Pb3ZnSe4 (P4/mmm)

This crystal was modelled from Pb3SnSe4 (P4/mmm) by replacing Sn by Zn.

Method
Our DFT code relaxed the cell in r2SCAN, with our DFT code's soft PAW datasets, plane waves to 500 eV, Gaussian smearing of 0.1 eV. A copy was also relaxed with the hybrid HSE06 (our DFT code) and PBEsol (our DFT code).

Computing times, on virtual CPUs of a shared AMD EPYC server
Method | k-points | One run
r2SCAN (our DFT code) | 9×9×3 | 48 s on 1 CPU
PBEsol (our DFT code) | 9×9×3 | 32 s on 1 CPU
MS-B86bl (VASP) | 9×9×3 | not given
r2SCAN+SOC (our DFT code) | 9×9×3 | 60 s on 2 CPUs
HISS (our DFT code) | 9×9×3 | 38 s on 8 CPUs
HSE06 (our DFT code) | 9×9×3 | 39 s on 8 CPUs
One run is the wall time to compute the 8-atom cell from scratch, at fixed geometry with those k-points, plus any analysis of its bands, orbitals and charges, which differs between methods.

A machine-learned potential finds that this structure, once disturbed, distorts and gains at least 79 meV per atom. Spin-orbit coupling is left out of the properties listed below, though the crystal holds Pb.

Structure
data_Pb3ZnSe4
_symmetry_space_group_name_H-M 'P4/mmm'
_symmetry_Int_Tables_number 123
_cell_length_a 4.294
_cell_length_b 4.294
_cell_length_c 11.88
_cell_angle_alpha 90
_cell_angle_beta 90
_cell_angle_gamma 90
loop_
_atom_site_label
_atom_site_fract_x
_atom_site_fract_y
_atom_site_fract_z
Se1 0.5 0.5 0
Se2 0.5 0.5 0.5
Se3 0 0 0.2839
Zn1 0 0 0.5
Pb1 0 0 0
Pb2 0.5 0.5 0.2635

Zn has 6 Se at 2.57 to 3.04 Å; Pb has 6 Se at 2.81 to 3.37 Å.

Stability
At 0 K, r2SCAN finds it unstable, with imaginary vibration at the zone centre (down to 122i cm⁻¹).

Properties
Band gap (eV): r2SCAN gives 0.23, HSE06 gives 0.45, PBEsol gives 0.00
Formation energy (eV/atom): r2SCAN gives −0.564, HSE06 gives −0.518, PBEsol gives −0.427
Volume per atom (Å³): r2SCAN gives 27.38, HSE06 gives 27.36, PBEsol gives 26.36
Bulk modulus (GPa): PBEsol gives 51
Harmonic-mean electron mass (m_e): HSE06 gives 0.348
Harmonic-mean hole mass (m_e): HSE06 gives 0.13

The tight-binding model GFN1-xTB disagrees on the bulk modulus, giving 78 GPa.